Relaxed structures: CsH2N

Biaxial strain was applied to CsH2N in the (100) plane. Positive strain is tensile. Indices refer to the conventional cell of the ordered crystal (Cm). The atoms and the rest of the lattice relaxed, so that the only stress is the imposed one.

CsH2N (Cm), relaxed in r2SCAN (our DFT code):
{"group": "Cm", "cell": {"a": 7.319, "b": 5.011, "c": 4.241, "beta": 105.36}, "sites": [["Cs", "2a", 0.4941, 0.5, 0.0169], ["H", "2a", 0.1441, 0.5, 0.4237], ["H", "2a", 0.4474, 0, 0.5192], ["N", "2a", 0.0909, 0.5, 0.6241]]}

CsH2N (Cm), relaxed in vdW-DF2 (VASP):
{"group": "Cm", "cell": {"a": 7.45, "b": 5.135, "c": 4.425, "beta": 110.2}, "sites": [["Cs", "2a", 0.4868, 0.5, 0.9835], ["H", "2a", 0.0588, 0.5, 0.485], ["H", "2a", 0.3658, 0, 0.5707], ["N", "2a", 0.4121, 0, 0.3769]]}

CsH2N (Cm), relaxed in r2SCAN+D3(BJ) (our DFT code):
{"group": "Cm", "cell": {"a": 7.045, "b": 5.05, "c": 4.145, "beta": 103.39}, "sites": [["Cs", "2a", 0.4985, 0.5, 0.0234], ["H", "2a", 0.1438, 0.5, 0.4114], ["H", "2a", 0.4431, 0, 0.5272], ["N", "2a", 0.0912, 0.5, 0.6218]]}

CsH2N (Cm), relaxed in LDA (CP2K):
{"group": "Cm", "cell": {"a": 6.857, "b": 4.967, "c": 4.044, "beta": 103.7}, "sites": [["Cs", "2a", 0.0038, 0, 0.0218], ["H", "2a", 0.1422, 0.5, 0.4025], ["H", "2a", 0.4381, 0, 0.5351], ["N", "2a", 0.0925, 0.5, 0.6245]]}

CsH2N (Cm), -1% biaxial strain in the (100) plane, relaxed in r2SCAN (our DFT code):
{"group": "Cm", "cell": {"a": 7.37, "b": 4.959, "c": 4.202, "beta": 104.31}, "sites": [["Cs", "2a", 0.4884, 0.5, 0.0183], ["H", "2a", 0.1461, 0.5, 0.4221], ["H", "2a", 0.4503, 0, 0.5195], ["N", "2a", 0.0917, 0.5, 0.624]]}

CsH2N (Cm), -1% biaxial strain in the (100) plane, relaxed in PBEsol (our DFT code):
{"group": "Cm", "cell": {"a": 7.337, "b": 4.898, "c": 4.157, "beta": 105.19}, "sites": [["Cs", "2a", 0.4897, 0.5, 0.0131], ["H", "2a", 0.1454, 0.5, 0.4201], ["H", "2a", 0.4484, 0, 0.5227], ["N", "2a", 0.0929, 0.5, 0.628]]}

CsH2N (Cm), -1% biaxial strain in the (100) plane, relaxed in vdW-DF2 (VASP):
{"group": "Cm", "cell": {"a": 7.463, "b": 5.085, "c": 4.378, "beta": 109.12}, "sites": [["Cs", "2a", 0.4924, 0.5, 0.981], ["H", "2a", 0.0571, 0.5, 0.4882], ["H", "2a", 0.362, 0, 0.5699], ["N", "2a", 0.4121, 0, 0.377]]}

CsH2N (Cm), -1% biaxial strain in the (100) plane, relaxed in HSE06 (VASP):
{"group": "Cm", "cell": {"a": 7.665, "b": 4.938, "c": 4.329, "beta": 108.38}, "sites": [["Cs", "2a", 0.0068, 0, 0.9947], ["H", "2a", 0.0484, 0.5, 0.4839], ["H", "2a", 0.3594, 0, 0.5654], ["N", "2a", 0.409, 0, 0.3721]]}

CsH2N (Cm), +1% biaxial strain in the (100) plane, relaxed in r2SCAN (our DFT code) (doubtful: two programs disagree under PBEsol):
{"group": "Cm", "cell": {"a": 7.288, "b": 5.059, "c": 4.284, "beta": 106.45}, "sites": [["Cs", "2a", 0.4995, 0.5, 0.0144], ["H", "2a", 0.1416, 0.5, 0.4252], ["H", "2a", 0.4451, 0, 0.5199], ["N", "2a", 0.0903, 0.5, 0.6244]]}

CsH2N (Cm), +1% biaxial strain in the (100) plane, relaxed in PBEsol (our DFT code) (doubtful: two programs disagree under PBEsol):
{"group": "Cm", "cell": {"a": 7.254, "b": 4.996, "c": 4.239, "beta": 107.3}, "sites": [["Cs", "2a", 0.4989, 0.5, 0.9917], ["H", "2a", 0.0566, 0.5, 0.475], ["H", "2a", 0.3599, 0, 0.5779], ["N", "2a", 0.4081, 0, 0.3715]]}

CsH2N (Cm), +1% biaxial strain in the (100) plane, relaxed in vdW-DF2 (VASP):
{"group": "Cm", "cell": {"a": 7.427, "b": 5.188, "c": 4.468, "beta": 110.96}, "sites": [["Cs", "2a", 0.4816, 0.5, 0.9868], ["H", "2a", 0.0601, 0.5, 0.4797], ["H", "2a", 0.37, 0, 0.5729], ["N", "2a", 0.4119, 0, 0.3768]]}

CsH2N (Cm), +1% biaxial strain in the (100) plane, relaxed in HSE06 (VASP):
{"group": "Cm", "cell": {"a": 7.587, "b": 5.038, "c": 4.417, "beta": 110.13}, "sites": [["Cs", "2a", 0.4967, 0.5, 0.0002], ["H", "2a", 0.0523, 0.5, 0.4781], ["H", "2a", 0.3653, 0, 0.5661], ["N", "2a", 0.4092, 0, 0.3717]]}

CsH2N (Cm), +2% biaxial strain in the (100) plane, relaxed in r2SCAN (our DFT code):
{"group": "Cm", "cell": {"a": 7.246, "b": 5.109, "c": 4.327, "beta": 107.28}, "sites": [["Cs", "2a", 0.0048, 0, 0.0114], ["H", "2a", 0.139, 0.5, 0.4257], ["H", "2a", 0.4429, 0, 0.5222], ["N", "2a", 0.0899, 0.5, 0.6247]]}

CsH2N (Cm), +2% biaxial strain in the (100) plane, relaxed in PBEsol (our DFT code):
{"group": "Cm", "cell": {"a": 7.212, "b": 5.046, "c": 4.282, "beta": 108.15}, "sites": [["Cs", "2a", 0.4934, 0.5, 0.9952], ["H", "2a", 0.0587, 0.5, 0.4719], ["H", "2a", 0.3631, 0, 0.5779], ["N", "2a", 0.4083, 0, 0.3712]]}

CsH2N (Cm), +2% biaxial strain in the (100) plane, relaxed in vdW-DF2 (VASP):
{"group": "Cm", "cell": {"a": 7.401, "b": 5.239, "c": 4.513, "beta": 111.59}, "sites": [["Cs", "2a", 0.4766, 0.5, 0.9908], ["H", "2a", 0.061, 0.5, 0.4732], ["H", "2a", 0.3744, 0, 0.5754], ["N", "2a", 0.4114, 0, 0.3767]]}

CsH2N (Cm), +2% biaxial strain in the (100) plane, relaxed in r2SCAN+D3(BJ) (our DFT code):
{"group": "Cm", "cell": {"a": 6.948, "b": 5.147, "c": 4.228, "beta": 104.91}, "sites": [["Cs", "2a", 0.009, 0, 0.0172], ["H", "2a", 0.1395, 0.5, 0.4143], ["H", "2a", 0.4382, 0, 0.53], ["N", "2a", 0.0898, 0.5, 0.6224]]}

CsH2N (Cm), +2% biaxial strain in the (100) plane, relaxed in HSE06 (VASP):
{"group": "Cm", "cell": {"a": 7.544, "b": 5.088, "c": 4.462, "beta": 110.8}, "sites": [["Cs", "2a", 0.4918, 0.5, 0.0041], ["H", "2a", 0.054, 0.5, 0.4737], ["H", "2a", 0.3685, 0, 0.567], ["N", "2a", 0.4092, 0, 0.3713]]}

CsH2N (Cm), +2% biaxial strain in the (100) plane, relaxed in LDA (CP2K):
{"group": "Cm", "cell": {"a": 6.786, "b": 5.065, "c": 4.124, "beta": 105.9}, "sites": [["Cs", "2a", 0.017, 0, 0.0147], ["H", "2a", 0.1351, 0.5, 0.4044], ["H", "2a", 0.4331, 0, 0.5394], ["N", "2a", 0.0913, 0.5, 0.6255]]}

CsH2N (Cm), +2% biaxial strain in the (100) plane, other dimensions held, relaxed in r2SCAN (our DFT code):
{"group": "Cm", "cell": {"a": 7.336, "b": 5.109, "c": 4.329, "beta": 105.8}, "sites": [["Cs", "2a", 0.4973, 0.5, 0.0077], ["H", "2a", 0.1413, 0.5, 0.4265], ["H", "2a", 0.447, 0, 0.5247], ["N", "2a", 0.0908, 0.5, 0.6251]]}

CsH2N (Cm), +2% biaxial strain in the (100) plane, other dimensions held, relaxed in PBEsol (our DFT code):
{"group": "Cm", "cell": {"a": 7.303, "b": 5.046, "c": 4.283, "beta": 106.57}, "sites": [["Cs", "2a", 0.4985, 0.5, 0.0007], ["H", "2a", 0.1402, 0.5, 0.424], ["H", "2a", 0.4454, 0, 0.5298], ["N", "2a", 0.0924, 0.5, 0.6294]]}

CsH2N (Cm), +2% biaxial strain in the (100) plane, other dimensions held, relaxed in vdW-DF2 (VASP):
{"group": "Cm", "cell": {"a": 7.463, "b": 5.239, "c": 4.512, "beta": 110.49}, "sites": [["Cs", "2a", 0.4834, 0.5, 0.9917], ["H", "2a", 0.0588, 0.5, 0.4768], ["H", "2a", 0.3697, 0, 0.571], ["N", "2a", 0.4117, 0, 0.3765]]}

CsH2N (Cm), +2% biaxial strain in the (100) plane, other dimensions held, relaxed in HSE06 (VASP):
{"group": "Cm", "cell": {"a": 7.64, "b": 5.088, "c": 4.461, "beta": 109.51}, "sites": [["Cs", "2a", 0.4989, 0.5, 0.0079], ["H", "2a", 0.0503, 0.5, 0.4731], ["H", "2a", 0.3655, 0, 0.5645], ["N", "2a", 0.4087, 0, 0.3707]]}
